Relaxed structures: MgCN2

A uniaxial stress strained MgCN2 along [0001]. Positive strain is tensile. The atoms and the rest of the lattice relaxed, so that the only stress is the imposed one.

MgCN2 (R-3m), -1% uniaxial strain along [0001], relaxed in r2SCAN (VASP):
{"group": "R-3m", "cell": {"a": 3.266, "c": 13.986}, "sites": [["C", "3b", 0, 0, 0.5], ["Mg", "3a", 0, 0, 0], ["N", "6c", 0, 0, 0.4125]]}

MgCN2 (R-3m), -1% uniaxial strain along [0001], relaxed in LDA (GPAW):
{"group": "R-3m", "cell": {"a": 3.214, "c": 13.92}, "sites": [["C", "3b", 0, 0, 0.5], ["Mg", "3a", 0, 0, 0], ["N", "6c", 0, 0, 0.4123]]}

MgCN2 (R-3m), -0.5% uniaxial strain along [0001], relaxed in HSE06 (VASP):
{"group": "R-3m", "cell": {"a": 3.275, "c": 14.032}, "sites": [["C", "3b", 0, 0, 0.5], ["Mg", "3a", 0, 0, 0], ["N", "6c", 0, 0, 0.413]]}

MgCN2 (R-3m), -0.5% uniaxial strain along [0001], relaxed in PBEsol (Quantum ESPRESSO):
{"group": "R-3m", "cell": {"a": 3.265, "c": 14.088}, "sites": [["C", "3b", 0, 0, 0.5], ["Mg", "3a", 0, 0, 0], ["N", "6c", 0, 0, 0.4127]]}

MgCN2 (R-3m), -0.5% uniaxial strain along [0001], relaxed in r2SCAN (VASP):
{"group": "R-3m", "cell": {"a": 3.26, "c": 14.057}, "sites": [["C", "3b", 0, 0, 0.5], ["Mg", "3a", 0, 0, 0], ["N", "6c", 0, 0, 0.4129]]}

MgCN2 (R-3m), -0.5% uniaxial strain along [0001], relaxed in LDA (GPAW):
{"group": "R-3m", "cell": {"a": 3.208, "c": 13.99}, "sites": [["C", "3b", 0, 0, 0.5], ["Mg", "3a", 0, 0, 0], ["N", "6c", 0, 0, 0.4127]]}

MgCN2 (R-3m), +0.5% uniaxial strain along [0001], relaxed in HSE06 (VASP):
{"group": "R-3m", "cell": {"a": 3.265, "c": 14.173}, "sites": [["C", "3b", 0, 0, 0.5], ["Mg", "3a", 0, 0, 0], ["N", "6c", 0, 0, 0.4138]]}

MgCN2 (R-3m), +0.5% uniaxial strain along [0001], relaxed in PBEsol (Quantum ESPRESSO):
{"group": "R-3m", "cell": {"a": 3.254, "c": 14.23}, "sites": [["C", "3b", 0, 0, 0.5], ["Mg", "3a", 0, 0, 0], ["N", "6c", 0, 0, 0.4135]]}

MgCN2 (R-3m), +0.5% uniaxial strain along [0001], relaxed in r2SCAN (VASP):
{"group": "R-3m", "cell": {"a": 3.251, "c": 14.198}, "sites": [["C", "3b", 0, 0, 0.5], ["Mg", "3a", 0, 0, 0], ["N", "6c", 0, 0, 0.4136]]}

MgCN2 (R-3m), +0.5% uniaxial strain along [0001], relaxed in LDA (GPAW):
{"group": "R-3m", "cell": {"a": 3.198, "c": 14.13}, "sites": [["C", "3b", 0, 0, 0.5], ["Mg", "3a", 0, 0, 0], ["N", "6c", 0, 0, 0.4134]]}

MgCN2 (R-3m), +1% uniaxial strain along [0001], relaxed in HSE06 (VASP):
{"group": "R-3m", "cell": {"a": 3.261, "c": 14.244}, "sites": [["C", "3b", 0, 0, 0.5], ["Mg", "3a", 0, 0, 0], ["N", "6c", 0, 0, 0.4141]]}

MgCN2 (R-3m), +1% uniaxial strain along [0001], relaxed in LDA (GPAW):
{"group": "R-3m", "cell": {"a": 3.193, "c": 14.201}, "sites": [["C", "3b", 0, 0, 0.5], ["Mg", "3a", 0, 0, 0], ["N", "6c", 0, 0, 0.4138]]}

MgCN2 (R-3m), +1% uniaxial strain along [0001], other dimensions held, relaxed in HSE06 (VASP):
{"group": "R-3m", "cell": {"a": 3.27, "c": 14.244}, "sites": [["C", "3b", 0, 0, 0.5], ["Mg", "3a", 0, 0, 0], ["N", "6c", 0, 0, 0.4141]]}

MgCN2 (R-3m), +1% uniaxial strain along [0001], other dimensions held, relaxed in PBEsol (Quantum ESPRESSO):
{"group": "R-3m", "cell": {"a": 3.259, "c": 14.301}, "sites": [["C", "3b", 0, 0, 0.5], ["Mg", "3a", 0, 0, 0], ["N", "6c", 0, 0, 0.4138]]}

MgCN2 (R-3m), +1% uniaxial strain along [0001], other dimensions held, relaxed in r2SCAN (VASP):
{"group": "R-3m", "cell": {"a": 3.255, "c": 14.269}, "sites": [["C", "3b", 0, 0, 0.5], ["Mg", "3a", 0, 0, 0], ["N", "6c", 0, 0, 0.414]]}

MgCN2 (R-3m), +1% uniaxial strain along [0001], other dimensions held, relaxed in LDA (GPAW):
{"group": "R-3m", "cell": {"a": 3.203, "c": 14.201}, "sites": [["C", "3b", 0, 0, 0.5], ["Mg", "3a", 0, 0, 0], ["N", "6c", 0, 0, 0.4138]]}
